Trigonal Ba4Zn2In from first principles

The starting structure is a calculated one from the Alexandria database (agm005907623).

Method
Structure relaxed by r2SCAN in our DFT code. Also run on that structure: the hybrid HSE06 (our DFT code). Relaxed separately: PBEsol (our DFT code) and the machine-learned potential PET-OMAD-S.

Computing times, on virtual CPUs of a shared AMD EPYC server
Method | k-points | One run
r2SCAN (our DFT code) | 7×7×7 | 70 s on 1 CPU
r2SCAN (VASP) | 7×7×7 | not given
PBEsol (our DFT code) | 7×7×7 | 33 s on 1 CPU
MS-PBEl (VASP) | 7×7×7 | not given
r2SCAN+SOC (our DFT code) | 7×7×7 | 84 s on 2 CPUs
HSE06 (our DFT code) | 7×7×7 | 48 s on 12 CPUs
HISS (our DFT code) | 7×7×7 | 58 s on 12 CPUs
PET-OMAD-S | n/a | under 1 s on 1 CPU
One run is the wall time to compute the 7-atom cell from scratch, at fixed geometry with those k-points, plus any analysis of its bands, orbitals and charges, which differs between methods.

HSE06 tends to make a metal's bands too wide and its moments too large, so a GGA is often nearer to measurement. The density of states is a broadened average over interpolated bands, and can be 20% or more from the value at the Fermi level itself.

Properties
Property | Method and value
Formation energy (eV/atom) | r2SCAN gives −0.230, PBEsol gives −0.172, PET-OMAD-S gives −0.160
Volume per atom (Å³) | r2SCAN gives 40.36, PBEsol gives 37.73, PET-OMAD-S gives 38.23
Bulk modulus (GPa) | PBEsol gives 17, PET-OMAD-S gives 16
Density of states at E_F (states/eV per atom) | r2SCAN gives 0.85, HSE06 gives 0.75, PBEsol gives 0.92
Shear modulus (GPa) | PBEsol gives 11, PET-OMAD-S gives 9
Debye temperature from elasticity (K) | PBEsol gives 143, PET-OMAD-S gives 134
Highest phonon at Γ (cm⁻¹) | PBEsol gives 103, PET-OMAD-S gives 99

It has no band gap in r2SCAN. It has none in HSE06 or HISS either.

Stability
At 0 K, PBEsol finds no imaginary vibration at the zone centre.

Structure
The crystal is trigonal (R-3m). Its primitive cell in extended XYZ format, in Å:
7
Lattice="-5.8539 0 0 2.9269 -5.0696 0 2.9269 1.6899 9.5191" pbc="T T T"
Zn 0 0 7.229
Zn 0 -3.38 2.29
In 0 0 0
Ba 0 0 3.55
Ba 0 -3.38 5.969
Ba -2.927 -1.69 1.237
Ba 2.927 -1.69 8.282